Relaxed structures: NbMoN2

In NbMoN2, one Nb atom in 8 was replaced by Hf, Ta or W. All runs used one cell of 32 atoms, in which the atoms and the lattice relaxed.

NbMoN2 (Pmm2), relaxed in r2SCAN:
{"group": "Pmm2", "cell": {"a": 2.855, "b": 2.908, "c": 5.036}, "sites": [["Mo", "1d", 0.5, 0.5, 0.8313], ["N", "1a", 0, 0, 0.6689], ["N", "1b", 0, 0.5, 0.1654], ["Nb", "1c", 0.5, 0, 0.3343]]}

Hf substituting for Nb in NbMoN2 (Pmm2), 1 in 8, relaxed in r2SCAN:
{"group": "Fmm2", "cell": {"a": 11.422, "b": 11.664, "c": 10.091}, "sites": [["Hf", "4a", 0, 0, 0.4581], ["Mo", "8c", 0, 0.1256, 0.7107], ["Mo", "8c", 0, 0.1264, 0.2076], ["Mo", "16e", 0.2499, 0.1253, 0.7088], ["N", "8d", 0.1244, 0, 0.7905], ["N", "8d", 0.1271, 0, 0.2896], ["N", "16e", 0.1251, 0.2499, 0.7909], ["N", "16e", 0.1252, 0.1249, 0.0425], ["N", "16e", 0.1266, 0.1259, 0.5428], ["Nb", "4a", 0, 0, 0.9583], ["Nb", "8b", 0.25, 0.25, 0.4582], ["Nb", "8c", 0, 0.2485, 0.9577], ["Nb", "8d", 0.2493, 0, 0.9576]]}

Hf substituting for Nb in NbMoN2 (Pmm2), 1 in 8, relaxed in PBE:
{"group": "Fmm2", "cell": {"a": 11.452, "b": 11.7, "c": 10.127}, "sites": [["Hf", "4a", 0, 0, 0.4581], ["Mo", "8c", 0, 0.1256, 0.7106], ["Mo", "8c", 0, 0.1263, 0.2073], ["Mo", "16e", 0.2499, 0.1253, 0.7087], ["N", "8d", 0.1243, 0, 0.7906], ["N", "8d", 0.1272, 0, 0.2895], ["N", "16e", 0.1251, 0.1249, 0.0424], ["N", "16e", 0.1251, 0.2499, 0.791], ["N", "16e", 0.1267, 0.1261, 0.543], ["Nb", "4a", 0, 0, 0.9583], ["Nb", "8b", 0.25, 0.25, 0.4582], ["Nb", "8c", 0, 0.2486, 0.9578], ["Nb", "8d", 0.2492, 0, 0.9577]]}

Ta substituting for Nb in NbMoN2 (Pmm2), 1 in 8, relaxed in r2SCAN:
{"group": "Fmm2", "cell": {"a": 11.423, "b": 11.628, "c": 10.067}, "sites": [["Mo", "8c", 0, 0.1248, 0.7094], ["Mo", "8c", 0, 0.1253, 0.2094], ["Mo", "16e", 0.25, 0.1251, 0.2096], ["N", "8d", 0.1239, 0, 0.2919], ["N", "8d", 0.1252, 0, 0.7906], ["N", "16e", 0.1241, 0.1242, 0.5412], ["N", "16e", 0.1251, 0.1251, 0.0426], ["N", "16e", 0.1252, 0.2497, 0.7904], ["Nb", "4a", 0, 0, 0.958], ["Nb", "8b", 0.25, 0.25, 0.4576], ["Nb", "8c", 0, 0.2497, 0.9576], ["Nb", "8d", 0.2497, 0, 0.9579], ["Ta", "4a", 0, 0, 0.4579]]}

Ta substituting for Nb in NbMoN2 (Pmm2), 1 in 8, relaxed in PBE:
{"group": "Fmm2", "cell": {"a": 11.452, "b": 11.667, "c": 10.103}, "sites": [["Mo", "8c", 0, 0.1248, 0.7094], ["Mo", "8c", 0, 0.1253, 0.2092], ["Mo", "16e", 0.25, 0.1251, 0.2095], ["N", "8d", 0.1241, 0, 0.2918], ["N", "8d", 0.1252, 0, 0.7907], ["N", "16e", 0.1242, 0.1243, 0.5413], ["N", "16e", 0.1251, 0.1251, 0.0425], ["N", "16e", 0.1252, 0.2497, 0.7905], ["Nb", "4a", 0, 0, 0.9581], ["Nb", "8b", 0.25, 0.25, 0.4577], ["Nb", "8c", 0, 0.2497, 0.9576], ["Nb", "8d", 0.2496, 0, 0.9579], ["Ta", "4a", 0, 0, 0.4579]]}

W substituting for Nb in NbMoN2 (Pmm2), 1 in 8, relaxed in r2SCAN:
{"group": "Fmm2", "cell": {"a": 11.427, "b": 11.601, "c": 10.05}, "sites": [["Mo", "8c", 0, 0.124, 0.7087], ["Mo", "8c", 0, 0.1243, 0.211], ["Mo", "16e", 0.25, 0.1247, 0.7099], ["N", "8d", 0.1231, 0, 0.2928], ["N", "8d", 0.1254, 0, 0.7909], ["N", "16e", 0.1232, 0.1232, 0.5409], ["N", "16e", 0.1249, 0.1253, 0.0423], ["N", "16e", 0.1249, 0.2499, 0.79], ["Nb", "4a", 0, 0, 0.9581], ["Nb", "8b", 0.25, 0.25, 0.4575], ["Nb", "8c", 0, 0.2494, 0.4575], ["Nb", "8d", 0.2499, 0, 0.958], ["W", "4a", 0, 0, 0.4572]]}

W substituting for Nb in NbMoN2 (Pmm2), 1 in 8, relaxed in PBE:
{"group": "Fmm2", "cell": {"a": 11.457, "b": 11.639, "c": 10.086}, "sites": [["Mo", "8c", 0, 0.124, 0.7086], ["Mo", "8c", 0, 0.1244, 0.2109], ["Mo", "16e", 0.25, 0.1248, 0.7097], ["N", "8d", 0.1232, 0, 0.2928], ["N", "8d", 0.1253, 0, 0.7909], ["N", "16e", 0.1234, 0.1233, 0.5409], ["N", "16e", 0.1248, 0.1253, 0.0423], ["N", "16e", 0.125, 0.2498, 0.7901], ["Nb", "4a", 0, 0, 0.9581], ["Nb", "8b", 0.25, 0.25, 0.4576], ["Nb", "8c", 0, 0.2495, 0.4575], ["Nb", "8d", 0.2498, 0, 0.958], ["W", "4a", 0, 0, 0.4573]]}
